Relaxed structures: GaBO3

In GaBO3, one Ga atom in 8 was replaced by Si, Ge or Sn. All runs used one cell of 40 atoms, in which the atoms and the lattice relaxed.

Si substituting for Ga in GaBO3 (R-3c), 1 in 8, relaxed in r2SCAN:
{"group": "R-3", "cell": {"a": 9.135, "c": 14.298}, "sites": [["B", "6c", 0, 0, 0.2512], ["B", "18f", 0.0046, 0.498, 0.2465], ["Ga", "3a", 0, 0, 0], ["Ga", "9d", 0, 0.5, 0.5], ["Ga", "9e", 0, 0.5, 0], ["O", "18f", 0.0002, 0.1509, 0.7484], ["O", "18f", 0.0005, 0.6544, 0.7484], ["O", "18f", 0.0201, 0.8477, 0.5737], ["O", "18f", 0.0213, 0.1899, 0.0842], ["Si", "3b", 0, 0, 0.5]]}

Si substituting for Ga in GaBO3 (R-3c), 1 in 8, relaxed in PBEsol:
{"group": "R-3", "cell": {"a": 9.158, "c": 14.273}, "sites": [["B", "6c", 0, 0, 0.2513], ["B", "18f", 0.0047, 0.4982, 0.2465], ["Ga", "3a", 0, 0, 0], ["Ga", "9d", 0, 0.5, 0.5], ["Ga", "9e", 0, 0.5, 0], ["O", "18f", 0.0004, 0.151, 0.7483], ["O", "18f", 0.0006, 0.6544, 0.7483], ["O", "18f", 0.0197, 0.8474, 0.5738], ["O", "18f", 0.0212, 0.1898, 0.0843], ["Si", "3b", 0, 0, 0.5]]}

Ge substituting for Ga in GaBO3 (R-3c), 1 in 8, spin-polarized, relaxed in r2SCAN:
{"group": "R-3", "cell": {"a": 9.182, "c": 14.312}, "sites": [["B", "6c", 0, 0, 0.2489], ["B", "18f", 0.0031, 0.501, 0.7486], ["Ga", "3a", 0, 0, 0], ["Ga", "9d", 0, 0.5, 0.5], ["Ga", "9e", 0, 0.5, 0], ["Ge", "3b", 0, 0, 0.5], ["O", "18f", 0.0003, 0.85, 0.2491], ["O", "18f", 0.0007, 0.3513, 0.2484], ["O", "18f", 0.0146, 0.1808, 0.0828], ["O", "18f", 0.0167, 0.8293, 0.5879]]}

Ge substituting for Ga in GaBO3 (R-3c), 1 in 8, spin-polarized, relaxed in PBEsol:
{"group": "R-3", "cell": {"a": 9.206, "c": 14.291}, "sites": [["B", "6c", 0, 0, 0.249], ["B", "18f", 0.0031, 0.501, 0.7486], ["Ga", "3a", 0, 0, 0], ["Ga", "9d", 0, 0.5, 0.5], ["Ga", "9e", 0, 0.5, 0], ["Ge", "3b", 0, 0, 0.5], ["O", "18f", 0.0004, 0.85, 0.2491], ["O", "18f", 0.0007, 0.3512, 0.2485], ["O", "18f", 0.0145, 0.1808, 0.0828], ["O", "18f", 0.0168, 0.8297, 0.5878]]}

Sn substituting for Ga in GaBO3 (R-3c), 1 in 8, spin-polarized, relaxed in r2SCAN:
{"group": "R-3", "cell": {"a": 9.235, "c": 14.509}, "sites": [["B", "6c", 0, 0, 0.247], ["B", "18f", 0.0075, 0.5018, 0.7462], ["Ga", "3a", 0, 0, 0], ["Ga", "9d", 0, 0.5, 0.5], ["Ga", "9e", 0, 0.5, 0], ["O", "18f", 0.0006, 0.8506, 0.2475], ["O", "18f", 0.002, 0.3546, 0.2464], ["O", "18f", 0.0118, 0.1777, 0.0819], ["O", "18f", 0.0182, 0.8242, 0.5946], ["Sn", "3b", 0, 0, 0.5]]}

Sn substituting for Ga in GaBO3 (R-3c), 1 in 8, spin-polarized, relaxed in PBEsol:
{"group": "R-3", "cell": {"a": 9.259, "c": 14.485}, "sites": [["B", "6c", 0, 0, 0.2471], ["B", "18f", 0.0075, 0.502, 0.7462], ["Ga", "3a", 0, 0, 0], ["Ga", "9d", 0, 0.5, 0.5], ["Ga", "9e", 0, 0.5, 0], ["O", "18f", 0.0008, 0.8507, 0.2475], ["O", "18f", 0.0021, 0.3544, 0.2464], ["O", "18f", 0.0118, 0.1778, 0.0818], ["O", "18f", 0.0184, 0.8248, 0.5944], ["Sn", "3b", 0, 0, 0.5]]}
